Relaxed structures: CuPN2

In CuPN2, one Cu atom in 8 was replaced by Sn or Bi. All runs used one cell of 32 atoms, in which the atoms and the lattice relaxed.

Sn substituting for Cu in CuPN2 (I-42d), 1 in 8, relaxed in r2SCAN (VASP):
{"group": "I-4", "cell": {"a": 6.484, "c": 15.261}, "sites": [["Cu", "2a", 0, 0, 0], ["Cu", "2b", 0, 0, 0.5], ["Cu", "2c", 0, 0.5, 0.25], ["Cu", "8g", 0.2463, 0.248, 0.8758], ["N", "8g", 0.0432, 0.7013, 0.4399], ["N", "8g", 0.0466, 0.2046, 0.1883], ["N", "8g", 0.0485, 0.7063, 0.9378], ["N", "8g", 0.0535, 0.1837, 0.6801], ["P", "4e", 0, 0, 0.2511], ["P", "4f", 0, 0.5, 0.5022], ["P", "8g", 0.244, 0.2555, 0.1227], ["Sn", "2d", 0, 0.5, 0.75]]}

Sn substituting for Cu in CuPN2 (I-42d), 1 in 8, relaxed in PBEsol (VASP):
{"group": "I-4", "cell": {"a": 6.421, "c": 15.414}, "sites": [["Cu", "2a", 0, 0, 0], ["Cu", "2b", 0, 0, 0.5], ["Cu", "2c", 0, 0.5, 0.25], ["Cu", "8g", 0.2482, 0.7517, 0.1245], ["N", "8g", 0.0387, 0.7048, 0.4402], ["N", "8g", 0.0422, 0.209, 0.1886], ["N", "8g", 0.0438, 0.7104, 0.937], ["N", "8g", 0.0488, 0.1859, 0.6789], ["P", "4e", 0, 0, 0.2511], ["P", "4f", 0, 0.5, 0.5029], ["P", "8g", 0.243, 0.2561, 0.1226], ["Sn", "2d", 0, 0.5, 0.75]]}

Bi substituting for Cu in CuPN2 (I-42d), 1 in 8, spin-polarized, relaxed in r2SCAN (VASP):
{"group": "I-4", "cell": {"a": 6.517, "c": 15.278}, "sites": [["Bi", "2d", 0, 0.5, 0.75], ["Cu", "2a", 0, 0, 0], ["Cu", "2b", 0, 0, 0.5], ["Cu", "2c", 0, 0.5, 0.25], ["Cu", "8g", 0.244, 0.2444, 0.8778], ["N", "8g", 0.0432, 0.7013, 0.4398], ["N", "8g", 0.0466, 0.2047, 0.1871], ["N", "8g", 0.0514, 0.7063, 0.9394], ["N", "8g", 0.0588, 0.1797, 0.682], ["P", "4e", 0, 0, 0.2495], ["P", "4f", 0, 0.5, 0.5019], ["P", "8g", 0.244, 0.2558, 0.1223]]}

Bi substituting for Cu in CuPN2 (I-42d), 1 in 8, spin-polarized, relaxed in PBEsol (VASP):
{"group": "I-4", "cell": {"a": 6.448, "c": 15.436}, "sites": [["Bi", "2d", 0, 0.5, 0.75], ["Cu", "2a", 0, 0, 0], ["Cu", "2b", 0, 0, 0.5], ["Cu", "2c", 0, 0.5, 0.25], ["Cu", "8g", 0.247, 0.7522, 0.1235], ["N", "8g", 0.0395, 0.7048, 0.4402], ["N", "8g", 0.0421, 0.2094, 0.1878], ["N", "8g", 0.0453, 0.7101, 0.9382], ["N", "8g", 0.0523, 0.182, 0.6799], ["P", "4e", 0, 0, 0.2497], ["P", "4f", 0, 0.5, 0.5024], ["P", "8g", 0.2429, 0.2554, 0.1223]]}
